Relaxed structures: VMo8

One point defect at a time was put into VMo8: Mo vacancy (next to 6 Mo and 2 V); Mo vacancy (next to 8 Mo); V-on-Mo antisite (next to 8 Mo). The perfect cell has 27 atoms. Its lattice was held, and the atoms relaxed.

A neutral Mo vacancy (next to 6 Mo and 2 V) in VMo8 (I4/mmm), 27-atom cell, relaxed in r2SCAN:
{"group": "Fmm2", "cell": {"a": 9.401, "b": 13.284, "c": 13.284}, "sites": [["Mo", "4a", 0, 0, 0.0035], ["Mo", "8c", 0, 0.165, 0.4995], ["Mo", "8c", 0, 0.1664, 0.1673], ["Mo", "8c", 0, 0.1666, 0.8327], ["Mo", "8d", 0.1649, 0, 0.4996], ["Mo", "8d", 0.1677, 0, 0.8328], ["Mo", "16e", 0.1661, 0.1656, 0.3324], ["Mo", "16e", 0.1677, 0.1654, 0.0004], ["Mo", "16e", 0.1678, 0.1644, 0.6671], ["V", "4a", 0, 0, 0.6656], ["V", "8d", 0.1659, 0, 0.1678]]}

A neutral Mo vacancy (next to 6 Mo and 2 V) in VMo8 (I4/mmm), 27-atom cell, relaxed in PBEsol:
{"group": "Fmm2", "cell": {"a": 9.343, "b": 13.192, "c": 13.192}, "sites": [["Mo", "4a", 0, 0, 0.0033], ["Mo", "8c", 0, 0.165, 0.4995], ["Mo", "8c", 0, 0.166, 0.1673], ["Mo", "8c", 0, 0.1667, 0.8328], ["Mo", "8d", 0.1653, 0, 0.5001], ["Mo", "8d", 0.1676, 0, 0.8326], ["Mo", "16e", 0.166, 0.1654, 0.3325], ["Mo", "16e", 0.1677, 0.1655, 0.0003], ["Mo", "16e", 0.1677, 0.1645, 0.6671], ["V", "4a", 0, 0, 0.6658], ["V", "8d", 0.1666, 0, 0.1672]]}

A neutral Mo vacancy (next to 8 Mo) in VMo8 (I4/mmm), 27-atom cell, relaxed in r2SCAN:
{"group": "Imm2", "cell": {"a": 9.393, "b": 9.401, "c": 9.393}, "sites": [["Mo", "2a", 0, 0, 0.6667], ["Mo", "4c", 0.1663, 0.5, 0.1646], ["Mo", "4c", 0.167, 0.5, 0.8346], ["Mo", "4c", 0.1696, 0.5, 0.5014], ["Mo", "4d", 0, 0.3315, 0.332], ["Mo", "4d", 0, 0.3323, 0.667], ["Mo", "8e", 0.164, 0.1658, 0.1659], ["Mo", "8e", 0.1665, 0.1677, 0.8344], ["Mo", "8e", 0.1679, 0.1662, 0.4996], ["V", "2a", 0, 0, 0.0002], ["V", "4d", 0, 0.3321, 0.0011]]}

A neutral Mo vacancy (next to 8 Mo) in VMo8 (I4/mmm), 27-atom cell, relaxed in PBEsol:
{"group": "Imm2", "cell": {"a": 9.328, "b": 9.343, "c": 9.328}, "sites": [["Mo", "2a", 0, 0, 0.6664], ["Mo", "4c", 0.1662, 0.5, 0.1645], ["Mo", "4c", 0.167, 0.5, 0.8347], ["Mo", "4c", 0.1695, 0.5, 0.5013], ["Mo", "4d", 0, 0.3314, 0.3321], ["Mo", "4d", 0, 0.3323, 0.667], ["Mo", "8e", 0.1638, 0.1657, 0.166], ["Mo", "8e", 0.1663, 0.1677, 0.8345], ["Mo", "8e", 0.1676, 0.1661, 0.4995], ["V", "2a", 0, 0, 0.0005], ["V", "4d", 0, 0.3321, 0.0011]]}

A neutral V-on-Mo antisite (next to 8 Mo) in VMo8 (I4/mmm), 27-atom cell, relaxed in r2SCAN:
{"group": "Imm2", "cell": {"a": 9.393, "b": 9.401, "c": 9.393}, "sites": [["Mo", "2a", 0, 0, 0.6667], ["Mo", "4c", 0.1654, 0.5, 0.1655], ["Mo", "4c", 0.1669, 0.5, 0.8345], ["Mo", "4c", 0.1681, 0.5, 0.4999], ["Mo", "4d", 0, 0.3318, 0.3318], ["Mo", "4d", 0, 0.3334, 0.6681], ["Mo", "8e", 0.1649, 0.166, 0.1661], ["Mo", "8e", 0.1655, 0.1667, 0.8345], ["Mo", "8e", 0.1675, 0.1661, 0.4995], ["V", "2a", 0, 0, 0.0015], ["V", "2a", 0, 0, 0.3317], ["V", "4d", 0, 0.3333, 0]]}

A neutral V-on-Mo antisite (next to 8 Mo) in VMo8 (I4/mmm), 27-atom cell, relaxed in PBEsol:
{"group": "Imm2", "cell": {"a": 9.328, "b": 9.343, "c": 9.328}, "sites": [["Mo", "2b", 0, 0.5, 0.6667], ["Mo", "4c", 0.1653, 0, 0.1654], ["Mo", "4c", 0.1667, 0, 0.8346], ["Mo", "4c", 0.168, 0, 0.4999], ["Mo", "4d", 0, 0.1666, 0.668], ["Mo", "4d", 0, 0.1681, 0.3319], ["Mo", "8e", 0.1648, 0.3341, 0.1661], ["Mo", "8e", 0.1654, 0.3333, 0.8346], ["Mo", "8e", 0.1674, 0.3339, 0.4994], ["V", "2b", 0, 0.5, 0.0015], ["V", "2b", 0, 0.5, 0.3318], ["V", "4d", 0, 0.1667, 0]]}
